Computed properties of MnNi3Sn8 (P422)

MnNi3Sn8 was derived from CoSn2 (I4/mcm) by replacing Co by Ni, then replacing 25% of the Ni by Mn in an ordered pattern.

The geometry is from r2SCAN (VASP, 500 eV cutoff) under symmetry constraints. Values from PBEsol (VASP) and the machine-learned potential MACE-MPA-0 follow a separate relaxation.

Computing times, on virtual CPUs of a shared AMD EPYC server
Method | k-points | One run
r2SCAN (VASP) | 5×5×5 | not given
PBEsol (VASP) | 5×5×5 | not given
MACE-MPA-0 | n/a | under 1 s on 1 CPU
PBEsol+DMFT (w2dynamics) | 6×6×6 | 16 min on 16 CPUs
One run is the wall time to compute the 12-atom cell from scratch, at fixed geometry with those k-points, plus any analysis of its bands, orbitals and charges, which differs between methods. DMFT's k-points and times are for primitive cells, which can have fewer atoms, and one run covers its bands and all the iterations of its loop.

r2SCAN tends to overstate a metal's moments. The formation energy's elemental references include antiferromagnetic fcc Mn. The spins were started parallel, and another order may lie lower.

Property | Method and value
Formation energy (eV/atom) | r2SCAN gives −0.011, PBEsol gives −0.152, MACE-MPA-0 gives −0.095
Spin moment per atom (μB) | r2SCAN gives 0.29, PBEsol gives 0.20
Volume per atom (Å³) | r2SCAN gives 19.45, PBEsol gives 18.62, MACE-MPA-0 gives 19.75
Bulk modulus (GPa) | MACE-MPA-0 gives 75

It has no band gap in r2SCAN, and the states at the Fermi level are mainly Ni d and Sn p. Dynamical mean-field theory (PBEsol+DMFT in w2dynamics; U = 6 eV and J = 0.76 eV on Mn d; U = 8.5 eV and J = 0.93 eV on Ni d) describes the paramagnet at 600 K. Such results depend on U and J. The paramagnet is a bad metal, in which d electrons of Mn scatter too strongly to form quasiparticles, so it has no mass enhancement. It has unscreened d moments of up to 2.9 μB.

At 0 K, MACE-MPA-0 finds no imaginary vibration in a supercell of 24 atoms. Its r2SCAN energy of mixing from NiSn2 and MnSn2 in the I4/mcm structure is +7 meV/atom.

The crystal is tetragonal (P422). Its primitive cell in fractional coordinates:
a, b, c = 5.558, 6.48, 6.48 Å; α, β, γ = 90°, 90°, 90°
Mn 0.75 0 0
Ni 0.25 0.5 0.5
Ni 0.25 0 0
Ni 0.75 0.5 0.5
Sn 0.0043 0.6609 0.1709
Sn 0.4957 0.1709 0.6609
Sn 0.4957 0.8291 0.3391
Sn 0.0043 0.3391 0.8291
Sn 0.0043 0.1709 0.3391
Sn 0.4957 0.6609 0.8291
Sn 0.4957 0.3391 0.1709
Sn 0.0043 0.8291 0.6609